Relaxed structures: InGaPAs

A uniaxial stress strained InGaPAs along [0001]. Positive strain is tensile. Indices refer to the conventional cell of the ordered crystal (P3m1). The atoms and the rest of the lattice relaxed, so that the only stress is the imposed one.

InGaPAs (P3m1), +0.75% uniaxial strain along [0001], relaxed in PBEsol (VASP):
{"group": "P3m1", "cell": {"a": 4.062, "c": 6.755}, "sites": [["As", "1c", "2/3", "1/3", 0.8868], ["Ga", "1b", "1/3", "2/3", 0.0076], ["In", "1c", "2/3", "1/3", 0.4951], ["P", "1b", "1/3", "2/3", 0.3585]]}

InGaPAs (P3m1), +1.5% uniaxial strain along [0001], relaxed in PBEsol (VASP):
{"group": "P3m1", "cell": {"a": 4.056, "c": 6.805}, "sites": [["As", "1c", "2/3", "1/3", 0.8863], ["Ga", "1b", "1/3", "2/3", 0.0082], ["In", "1c", "2/3", "1/3", 0.4957], ["P", "1b", "1/3", "2/3", 0.3578]]}

InGaPAs (P3m1), +2.25% uniaxial strain along [0001], relaxed in PBEsol (VASP):
{"group": "P3m1", "cell": {"a": 4.051, "c": 6.855}, "sites": [["As", "1c", "2/3", "1/3", 0.8858], ["Ga", "1b", "1/3", "2/3", 0.0088], ["In", "1c", "2/3", "1/3", 0.4962], ["P", "1b", "1/3", "2/3", 0.3572]]}

InGaPAs (P3m1), +2.25% uniaxial strain along [0001], other dimensions held, relaxed in PBEsol (VASP):
{"group": "P3m1", "cell": {"a": 4.068, "c": 6.855}, "sites": [["As", "1c", "2/3", "1/3", 0.8861], ["Ga", "1b", "1/3", "2/3", 0.0086], ["In", "1c", "2/3", "1/3", 0.4957], ["P", "1b", "1/3", "2/3", 0.3577]]}
